Relaxed structures: V6WMo

In V6WMo, every Mo atom was replaced by Cr, Fe or Nb. Each began in the structure of V6WMo, and the atoms and the lattice relaxed within its symmetry.

V6WMo (P4/mmm), relaxed in r2SCAN (VASP):
{"group": "P4/mmm", "cell": {"a": 4.281, "c": 6.061}, "sites": [["Mo", "1c", 0.5, 0.5, 0], ["V", "1a", 0, 0, 0], ["V", "1d", 0.5, 0.5, 0.5], ["V", "4i", 0, 0.5, 0.2489], ["W", "1b", 0, 0, 0.5]]}

V6WMo (P4/mmm), relaxed in PBEsol (GPAW):
{"group": "P4/mmm", "cell": {"a": 4.256, "c": 6.016}, "sites": [["Mo", "1c", 0.5, 0.5, 0], ["V", "1a", 0, 0, 0], ["V", "1d", 0.5, 0.5, 0.5], ["V", "4i", 0, 0.5, 0.2489], ["W", "1b", 0, 0, 0.5]]}

V6WCr (P4/mmm), relaxed in PBEsol (GPAW):
{"group": "P4/mmm", "cell": {"a": 4.2, "c": 5.947}, "sites": [["Cr", "1c", 0.5, 0.5, 0], ["V", "1a", 0, 0, 0], ["V", "1d", 0.5, 0.5, 0.5], ["V", "4i", 0, 0.5, 0.2423], ["W", "1b", 0, 0, 0.5]]}

V6WFe (P4/mmm), relaxed in PBEsol (GPAW):
{"group": "P4/mmm", "cell": {"a": 4.168, "c": 5.942}, "sites": [["Fe", "1c", 0.5, 0.5, 0], ["V", "1a", 0, 0, 0], ["V", "1d", 0.5, 0.5, 0.5], ["V", "4i", 0, 0.5, 0.2417], ["W", "1b", 0, 0, 0.5]]}

V6WNb (P4/mmm), relaxed in PBEsol (GPAW):
{"group": "P4/mmm", "cell": {"a": 4.287, "c": 6.068}, "sites": [["Nb", "1c", 0.5, 0.5, 0], ["V", "1a", 0, 0, 0], ["V", "1d", 0.5, 0.5, 0.5], ["V", "4i", 0, 0.5, 0.2544], ["W", "1b", 0, 0, 0.5]]}
